Computed properties of NiInSn (Amm2)

NiInSn was built from CuInSn (Cm; itself made from In by substitution) by replacing Cu by Ni.

PBEsol: plane-wave DFT, gave the structure
PET-OMat-S: machine-learned potential, relaxed for itself

Computing times, on virtual CPUs of a shared Intel Xeon (Granite Rapids) server
Method | k-points | One run
PBEsol | 11×11×12 | 2.2 min on 1 CPU
PET-OMat-S | n/a | under 1 s on 1 CPU
One run is the wall time to compute the 3-atom cell from scratch, at fixed geometry with those k-points, plus any analysis of its bands, orbitals and charges, which differs between methods.

A machine-learned potential finds that this structure, once disturbed, distorts and gains at least 61 meV per atom. The density of states is a broadened average over interpolated bands, and can be 20% or more from the value at the Fermi level itself. In a related crystal, the density of states at E_F still moved on a denser k-mesh. The properties listed below are for a state with no moment on Ni. The Fermi velocity is from interpolated bands, which at times puts it 10 to 20% too low.

The crystal is orthorhombic (Amm2). Its primitive cell in extended XYZ format, in Å:
3
Lattice="5.9479 -1.5674 0.975 5.9479 1.5674 0.975 -0.4862 0 2.9661" pbc="T T T"
Ni 3.783 0 1.635
In 11.12 0 4.361
Sn 7.917 0 3.836

At 0 K, PET-OMat-S finds it unstable against strain.

Property | PBEsol | PET-OMat-S
Formation energy (eV/atom) | −0.082 | −0.058
Volume per atom (Å³) | 18.93 | 19.95
Density of states at E_F (states/eV per atom) | 0.51 | n/a
Mean Fermi velocity (10⁵ m/s) | 7.0 | n/a

It has no band gap in PBEsol, and the states at the Fermi level are mainly Ni d, Sn p and In p.